Relaxed structures: Sc5Rh2Au

One point defect at a time was put into Sc5Rh2Au: Sc-on-Rh antisite; Au interstitial. The perfect cell has 32 atoms. Its lattice was held, and the atoms relaxed.

Sc5Rh2Au (Fmmm), relaxed in r2SCAN:
{"group": "Fmmm", "cell": {"a": 10.006, "b": 10.006, "c": 12.672}, "sites": [["Au", "8f", 0.25, 0.25, 0.25], ["Rh", "8g", 0.1382, 0, 0], ["Rh", "8h", 0, 0.1381, 0.5], ["Sc", "8e", 0.25, 0.25, 0], ["Sc", "16m", 0, 0.1647, 0.1421], ["Sc", "16n", 0.1647, 0, 0.3578]]}

Sc5Rh2Au (Fmmm), relaxed in PBEsol:
{"group": "Fmmm", "cell": {"a": 9.952, "b": 9.952, "c": 12.477}, "sites": [["Au", "8f", 0.25, 0.25, 0.25], ["Rh", "8g", 0.1384, 0, 0], ["Rh", "8h", 0, 0.1383, 0.5], ["Sc", "8e", 0.25, 0.25, 0], ["Sc", "16m", 0, 0.1638, 0.1422], ["Sc", "16n", 0.1638, 0, 0.3577]]}

A neutral Sc-on-Rh antisite in Sc5Rh2Au (Fmmm), 32-atom cell, relaxed in r2SCAN:
{"group": "Cmm2", "cell": {"a": 10.006, "b": 12.672, "c": 10.006}, "sites": [["Au", "4c", 0.25, 0.25, 0.0016], ["Au", "4c", 0.25, 0.25, 0.5046], ["Rh", "2a", 0, 0, 0.6153], ["Rh", "2a", 0, 0, 0.8917], ["Rh", "2b", 0, 0.5, 0.3753], ["Rh", "4d", 0.1365, 0.5, 0.7575], ["Rh", "4d", 0.1388, 0, 0.248], ["Sc", "2b", 0, 0.5, 0.1151], ["Sc", "4d", 0.2365, 0, 0.9948], ["Sc", "4d", 0.2493, 0, 0.499], ["Sc", "4e", 0, 0.1403, 0.4174], ["Sc", "4e", 0, 0.1468, 0.0932], ["Sc", "4e", 0, 0.343, 0.894], ["Sc", "4e", 0, 0.3597, 0.5819], ["Sc", "8f", 0.1655, 0.1421, 0.7459], ["Sc", "8f", 0.1742, 0.3508, 0.2588]]}

A neutral Sc-on-Rh antisite in Sc5Rh2Au (Fmmm), 32-atom cell, relaxed in PBEsol:
{"group": "Cmm2", "cell": {"a": 9.952, "b": 12.477, "c": 9.952}, "sites": [["Au", "4c", 0.25, 0.25, 0.0022], ["Au", "4c", 0.25, 0.25, 0.5047], ["Rh", "2a", 0, 0, 0.6137], ["Rh", "2a", 0, 0, 0.8903], ["Rh", "2b", 0, 0.5, 0.3733], ["Rh", "4d", 0.1367, 0.5, 0.7587], ["Rh", "4d", 0.1383, 0, 0.2504], ["Sc", "2b", 0, 0.5, 0.1086], ["Sc", "4d", 0.2369, 0, 0.9958], ["Sc", "4d", 0.2494, 0, 0.4998], ["Sc", "4e", 0, 0.1415, 0.417], ["Sc", "4e", 0, 0.146, 0.0936], ["Sc", "4e", 0, 0.3413, 0.893], ["Sc", "4e", 0, 0.3608, 0.583], ["Sc", "8f", 0.1647, 0.1421, 0.7462], ["Sc", "8f", 0.1726, 0.3518, 0.2582]]}

A neutral Au interstitial in Sc5Rh2Au (Fmmm), 32-atom cell, relaxed in r2SCAN:
33
Lattice="-3.5376 3.5376 6.3358 3.5376 -3.5376 6.3358 7.0752 7.0752 0" pbc="T T T"
Sc 2.162 1.375 1.789
Sc 4.831 5.782 1.918
Au 3.613 3.501 3.167
Au 7.111 6.999 3.167
Sc 0.742 2.795 4.346
Sc 2.233 -1.593 4.424
Sc 5.131 1.305 4.424
Sc 2.417 5.875 4.487
Sc 4.738 8.195 4.487
Sc 6.016 4.596 4.601
Au 2.534 1.004 4.741
Rh 4.35 -0.813 6.163
Rh 4.545 6.068 6.217
Rh 2.531 8.082 6.246
Sc 0.193 0.101 6.292
Rh 6.288 2.473 6.331
Rh -1.032 2.593 6.304
Sc 3.437 3.345 6.292
Sc -3.48 3.484 6.305
Rh 8.14 4.325 6.331
Rh 0.944 4.569 6.304
Sc 0.054 7.018 6.305
Rh 2.364 1.174 7.625
Sc 2.415 -1.322 8.033
Sc 4.86 1.123 8.033
Sc 5.963 4.649 7.966
Sc 2.478 5.919 7.974
Sc 4.694 8.135 7.974
Sc 0.733 2.805 8.371
Au 3.623 3.476 9.331
Au 7.137 6.99 9.331
Sc 4.82 5.793 10.673
Sc 2.173 1.365 10.751

A neutral Au interstitial in Sc5Rh2Au (Fmmm), 32-atom cell, relaxed in PBEsol:
33
Lattice="-3.5185 3.5185 6.2384 3.5185 -3.5185 6.2384 7.037 7.037 0" pbc="T T T"
Sc 2.145 1.373 1.717
Sc 4.791 5.764 1.849
Au 3.598 3.461 3.108
Au 7.094 6.957 3.108
Sc 0.713 2.806 4.242
Sc 2.251 -1.576 4.37
Sc 5.094 1.267 4.37
Sc 2.426 5.836 4.413
Sc 4.72 8.13 4.413
Sc 5.991 4.565 4.478
Au 2.494 1.025 4.66
Rh 4.295 -0.776 6.08
Rh 4.568 5.988 6.122
Rh 2.579 7.976 6.149
Sc 0.205 0.105 6.189
Rh 6.197 2.511 6.24
Rh -1.044 2.588 6.193
Sc 3.414 3.313 6.189
Rh 8.045 4.359 6.24
Rh 0.93 4.562 6.193
Sc 0.082 7.011 6.211
Sc 3.544 10.474 6.211
Rh 2.357 1.161 7.532
Sc 2.407 -1.33 7.916
Sc 4.848 1.111 7.916
Sc 5.928 4.628 7.895
Sc 2.482 5.865 7.865
Sc 4.69 8.074 7.865
Sc 0.718 2.801 8.223
Au 0.081 -0.079 9.2
Au 3.598 3.438 9.2
Sc 2.147 1.372 10.606
Sc 4.783 5.772 10.56
